Relaxed structures: Pb5CdSe6

Films of Pb5CdSe6 with (010) faces were cut to different thicknesses. Each has the bulk's composition, and bare surfaces. Indices refer to the conventional cell of the ordered crystal (C2/m). On the cubic axes of the simpler crystal in which Cd and Pb aren't told apart, (010) is of the type {110}. The in-plane lattice was held at the bulk's, and all atoms relaxed.

Pb5CdSe6 (C2/m), relaxed in r2SCAN (VASP):
{"group": "C2/m", "cell": {"a": 7.485, "b": 12.907, "c": 7.492, "beta": 109.58}, "sites": [["Cd", "2d", 0, 0.5, 0.5], ["Pb", "2a", 0, 0, 0], ["Pb", "4g", 0, 0.3343, 0], ["Pb", "4h", 0, 0.168, 0.5], ["Se", "4i", 0.2367, 0.5, 0.2515], ["Se", "8j", 0.2362, 0.3423, 0.7369]]}

The (010) surface of Pb5CdSe6 (C2/m), 6.4 Å film, relaxed in r2SCAN (VASP):
12
Lattice="7.4923 -0.0024 0 -2.5067 7.0536 0 0 0 17.2901" pbc="T T F"
Pb 0 0 6.611
Pb 2.493 3.526 6.611
Se 4.917 1.655 6.676
Se 0.068 5.396 6.676
Cd 3.746 -0.001 8.645
Se 1.306 1.721 8.645
Pb -1.253 3.527 8.645
Se 3.68 5.331 8.645
Se 4.917 1.655 10.614
Se 0.068 5.396 10.614
Pb 0 0 10.679
Pb 2.493 3.526 10.679

The (010) surface of Pb5CdSe6 (C2/m), 6.4 Å film, relaxed in PBEsol (Quantum ESPRESSO):
12
Lattice="7.3969 0.0001 0 -2.4724 6.9535 0 0 0 17.2901" pbc="T T F"
Pb 0 0 6.611
Pb 2.462 3.477 6.611
Se 4.86 1.64 6.702
Se 0.064 5.313 6.702
Cd 3.698 0 8.645
Se 1.297 1.692 8.645
Pb -1.236 3.477 8.645
Se 3.627 5.262 8.645
Se 4.86 1.64 10.588
Se 0.064 5.313 10.588
Pb 0 0 10.679
Pb 2.462 3.477 10.679

The (010) surface of Pb5CdSe6 (C2/m), 12.8 Å film, relaxed in r2SCAN (VASP):
24
Lattice="7.4923 -0.0024 0 -2.5067 7.0536 0 0 0 23.6719" pbc="T T F"
Pb 0 0 6.491
Se 4.999 1.777 6.505
Pb 2.493 3.526 6.511
Se -0.013 5.274 6.505
Cd 3.746 -0.001 8.052
Se 1.358 1.665 8.388
Pb -1.253 3.527 8.413
Se 3.628 5.386 8.388
Se 4.961 1.69 10.782
Se 0.024 5.361 10.782
Pb 0 0 10.946
Pb 2.493 3.526 10.874
Pb -1.253 3.527 12.726
Pb 3.746 -0.001 12.798
Se 1.278 1.834 12.889
Se 3.708 5.217 12.889
Pb 0 0 15.259
Se 4.881 1.859 15.284
Se 0.104 5.192 15.284
Cd 2.493 3.526 15.619
Pb 3.746 -0.001 17.161
Se 1.24 1.747 17.167
Pb -1.253 3.527 17.181
Se 3.745 5.304 17.167

The (010) surface of Pb5CdSe6 (C2/m), 12.8 Å film, relaxed in PBEsol (Quantum ESPRESSO):
24
Lattice="7.3969 0.0001 0 -2.4724 6.9535 0 0 0 23.6719" pbc="T T F"
Pb 0 0 6.632
Se 4.901 1.71 6.613
Se 0.023 5.243 6.613
Pb 2.462 3.477 6.667
Cd 3.698 0 8.291
Se 1.317 1.645 8.548
Pb -1.236 3.477 8.474
Se 3.607 5.309 8.548
Se 4.884 1.638 10.728
Se 0.04 5.315 10.728
Pb 2.462 3.477 10.881
Pb 0 0 10.976
Pb -1.236 3.477 12.696
Pb 3.698 0 12.79
Se 1.276 1.839 12.944
Se 3.648 5.115 12.944
Se 4.844 1.832 15.124
Se 0.081 5.122 15.124
Pb 0 0 15.198
Cd 2.462 3.477 15.381
Pb 3.698 0 17.005
Pb -1.236 3.477 17.04
Se 1.26 1.767 17.059
Se 3.665 5.187 17.059

The (010) surface of Pb5CdSe6 (C2/m), 19.1 Å film, relaxed in r2SCAN (VASP):
36
Lattice="7.4923 -0.0024 0 -2.5067 7.0536 0 0 0 30.0536" pbc="T T F"
Pb 0 0 6.532
Se 4.937 1.695 6.568
Pb 2.493 3.526 6.558
Se 0.048 5.356 6.568
Cd 3.746 -0.001 8.353
Pb -1.253 3.527 8.399
Se 1.31 1.693 8.462
Se 3.676 5.358 8.462
Se 4.92 1.636 10.649
Se 0.065 5.415 10.649
Pb 0 0 10.808
Pb 2.493 3.526 10.789
Pb 3.746 -0.001 12.813
Pb -1.253 3.527 12.819
Se 1.283 1.833 12.941
Se 3.702 5.218 12.941
Pb 0 0 15.027
Se 4.919 1.908 15.027
Cd 2.493 3.526 15.027
Se 0.067 5.143 15.027
Se 1.283 1.833 17.113
Se 3.702 5.218 17.113
Pb 3.746 -0.001 17.24
Pb -1.253 3.527 17.235
Pb 0 0 19.245
Pb 2.493 3.526 19.265
Se 4.92 1.636 19.405
Se 0.065 5.415 19.405
Se 1.31 1.693 21.592
Se 3.676 5.358 21.592
Cd 3.746 -0.001 21.701
Pb -1.253 3.527 21.655
Pb 0 0 23.521
Se 4.937 1.695 23.485
Pb 2.493 3.526 23.496
Se 0.048 5.356 23.485

The (010) surface of Pb5CdSe6 (C2/m), 19.1 Å film, relaxed in PBEsol (Quantum ESPRESSO):
36
Lattice="7.3969 0.0001 0 -2.4724 6.9535 0 0 0 30.0536" pbc="T T F"
Pb 0 0 6.653
Se 4.87 1.667 6.665
Pb 2.462 3.477 6.683
Se 0.054 5.287 6.665
Cd 3.698 0 8.459
Pb -1.236 3.477 8.501
Se 1.298 1.662 8.587
Se 3.626 5.291 8.587
Se 4.865 1.624 10.692
Se 0.06 5.329 10.692
Pb 2.462 3.477 10.833
Pb 0 0 10.876
Pb -1.236 3.477 12.825
Pb 3.698 0 12.867
Se 1.273 1.816 12.982
Se 3.651 5.138 12.982
Pb 0 0 15.027
Se 4.861 1.865 15.027
Cd 2.462 3.477 15.027
Se 0.063 5.089 15.027
Se 1.273 1.816 17.072
Se 3.651 5.138 17.072
Pb 3.698 0 17.187
Pb -1.236 3.477 17.229
Pb 0 0 19.178
Pb 2.462 3.477 19.221
Se 4.865 1.624 19.361
Se 0.06 5.329 19.361
Se 1.298 1.662 21.467
Se 3.626 5.291 21.467
Cd 3.698 0 21.595
Pb -1.236 3.477 21.553
Pb 0 0 23.401
Se 4.87 1.667 23.389
Pb 2.462 3.477 23.37
Se 0.054 5.287 23.389
